LaGe2NbO8 (I-4)

LaGe2NbO8 was modelled from ScGe2NbO8 (I-4; itself made from HfGeO4 by substitution) by replacing Sc by La.

Method
Our DFT code relaxed the cell in r2SCAN, with our DFT code's soft PAW datasets, plane waves to 500 eV, Gaussian smearing of 0.02 eV. A copy was also relaxed with the hybrid HSE06 (VASP).

Computing times, on virtual CPUs of a shared AMD EPYC server
Method | k-points | One run
r2SCAN (our DFT code) | 8×8×8 | 2 min on 1 CPU
mBJ (VASP) | 8×8×8 | not given
CAM-B3LYP (our DFT code) | 3×3×3 | 73 s on 1 CPU
HSE06 (VASP) | 3×3×3 | not given
One run is the wall time to compute the 12-atom cell from scratch, at fixed geometry with those k-points, plus any analysis of its bands, orbitals and charges, which differs between methods. Semilocal runs correct the energies, forces and stresses of CAM-B3LYP (our DFT code) and HSE06 (VASP) for a coarse k-mesh, and a single run's time leaves them out.

For the thermal conductivity, force constants were fitted to randomly displaced supercells, with k-meshes of their own, for the phonons' Boltzmann equation with three-phonon, four-phonon and isotope scattering. The crystal is perfect, ordered and at its 0 K volume, and conduction and scattering by electrons are left out. With r2SCAN or PBEsol, half of about 90 measured crystals came within a fifth and nine in ten within a factor of 2, not counting the softest and most anharmonic, for which no value is given. Heat that tunnels between modes is added, by Wigner's formula. A learned potential lacks long-range dipole forces, and is typically 10 to 25% from DFT. The HSE06 k-mesh is coarse, which can put its gap about 0.05 eV off.

Properties
Property | r2SCAN | HSE06
Band gap (eV) | 3.02 | 4.21
Formation energy (eV/atom) | −2.470 | −2.387
Volume per atom (Å³) | 11.36 | 11.23
Mean lattice thermal conductivity at 300 K (W/(m K)) | 2.53 | n/a

In r2SCAN the gap is indirect; the valence edge is mainly O p; the conduction edge is mainly Nb d. CAM-B3LYP typically makes a semiconductor's gap 2.5 eV too wide. The hybrid CAM-B3LYP in our DFT code disagrees on the band gap, giving 7.40 eV.

Stability
At 0 K, r2SCAN finds no imaginary vibration at the zone centre, though PBEsol in our DFT code finds a vibration that is very soft or unstable.

Structure
data_LaGe2NbO8
_symmetry_space_group_name_H-M 'I-4'
_symmetry_Int_Tables_number 82
_cell_length_a 4.93
_cell_length_b 4.93
_cell_length_c 11.217
_cell_angle_alpha 90
_cell_angle_beta 90
_cell_angle_gamma 90
loop_
_atom_site_label
_atom_site_fract_x
_atom_site_fract_y
_atom_site_fract_z
O1 0.2719 0.3124 0.1853
O2 0.7416 0.1435 0.0893
La1 0 0 0.5
Ge1 0 0 0
Ge2 0 0.5 0.25
Nb1 0.5 0 0.25